Tetragonal AgTiCo6C2 from first principles

This crystal was built from MgTiCo6C2 (P4/mmm; itself made from ScCo3C by substitution) by replacing Mg by Ag.

Method
GPAW relaxed the cell in PBEsol, with GPAW's PBE PAW data sets, plane waves to 650 eV, Gaussian smearing of 0.1 eV. A copy was also relaxed with the machine-learned potential MACE-MPA-0 and r2SCAN (our DFT code).

Computing times, on virtual CPUs of a shared Intel Xeon (Granite Rapids) server
Method | k-points | One run
PBEsol (GPAW) | 9×9×5 | 3.7 min on 8 CPUs
r2SCAN (our DFT code) | 9×9×5 | not given
MACE-MPA-0 | n/a | under 1 s on 1 CPU
One run is the wall time to compute the 10-atom cell from scratch, at fixed geometry with those k-points, plus any analysis of its bands, orbitals and charges, which differs between methods.

The density of states is a broadened average over interpolated bands, and can be 20% or more from the value at the Fermi level itself. The formation energy's elemental references include diamond-cubic C. The spins were started parallel, and another order may lie lower.

Structure
Tetragonal, P4/mmm (No. 123), with a = 3.723 Å, c = 7.546 Å
C 2h (1/2, 1/2, 0.254)
Ag 1b (0, 0, 1/2)
Ti 1a (0, 0, 0)
Co 1c (1/2, 1/2, 0), 4i (0, 1/2, 0.230), 1d (1/2, 1/2, 1/2)

Properties
Property | Method and value
Formation energy (eV/atom) | PBEsol gives −0.070, MACE-MPA-0 gives −0.023
Spin moment per atom (μB) | PBEsol gives 0.15, r2SCAN gives 0.59
Volume per atom (Å³) | PBEsol gives 10.46, MACE-MPA-0 gives 10.68
Bulk modulus (GPa) | MACE-MPA-0 gives 199
Density of states at E_F (states/eV per atom) | PBEsol gives 0.77, r2SCAN gives 0.45
Shear modulus (GPa) | MACE-MPA-0 gives 89

It has no band gap in PBEsol, and the states at the Fermi level are mainly Co d.

Stability
At 0 K, MACE-MPA-0 finds no imaginary vibration in a supercell of 40 atoms.